Crystal record: EuZnSbF (P4/nmm)

The starting structure is a calculated one from the Open Quantum Materials Database.

We optimised the atoms and lattice with plane-wave PBEsol in our DFT code, keeping the symmetry. For comparison we relaxed it with the machine-learned potential SevenNet-0.

Computing times, on virtual CPUs of a shared AMD EPYC server
Method | k-points | One run
PBEsol (our DFT code) | 10×10×5 | 1.9 min on 1 CPU
r2SCAN (VASP) | 10×10×5 | not given
HSE12 (our DFT code) | 5×5×3 | 2.6 min on 4 CPUs
HSE06 (our DFT code) | 10×10×5 | 92 s on 16 CPUs
SevenNet-0 | n/a | under 1 s on 1 CPU
One run is the wall time to compute the 8-atom cell from scratch, at fixed geometry with those k-points, plus any analysis of its bands, orbitals and charges, which differs between methods.

PBEsol: Without U the 4f levels lie too near the Fermi level. The density of states is a broadened average over interpolated bands, and can be 20% or more from the value at the Fermi level itself. Bulk EuZnSbF was computed with parallel spins. At its relaxed geometry under PBEsol, the lower of two antiparallel starts ends within 15 meV per magnetic atom, so the true order is left open.

The crystal is tetragonal (P4/nmm). Its primitive cell in POSCAR format:
EuZnSbF
1.0
4.233 0 0
0 4.233 0
0 0 9.0764
F Zn Sb Eu
2 2 2 2
Direct
0 0 0.5
0.5 0.5 0.5
0 0 0
0.5 0.5 0
0.5 0 0.8139
0 0.5 0.1861
0.5 0 0.3528
0 0.5 0.6472

At 0 K, PBEsol finds no imaginary vibration at the zone centre.

Property | PBEsol | SevenNet-0
Formation energy (eV/atom) | −1.727 | −1.722
Spin moment per atom (μB) | 1.74 | n/a
Volume per atom (Å³) | 20.33 | 21.51
Bulk modulus (GPa) | 54 | 51
Density of states at E_F (states/eV per atom) | 2.07 | n/a
Shear modulus (GPa) | 20 | 15
Debye temperature from elasticity (K) | 204 | 180
Highest phonon at Γ (cm⁻¹) | 245 | 220

It has no band gap in PBEsol, and the states at the Fermi level are mainly Eu f.

The measured lattice constant a is 4.2852 Å (Plokhikh et al., 2016), while PBEsol gives 4.233 Å. The measured lattice constant c is 9.4238 Å (Plokhikh et al., 2016), while PBEsol gives 9.076 Å. The measured volume per atom is 21.63 Å³ (Plokhikh et al., 2016), while PBEsol gives 20.33 Å³.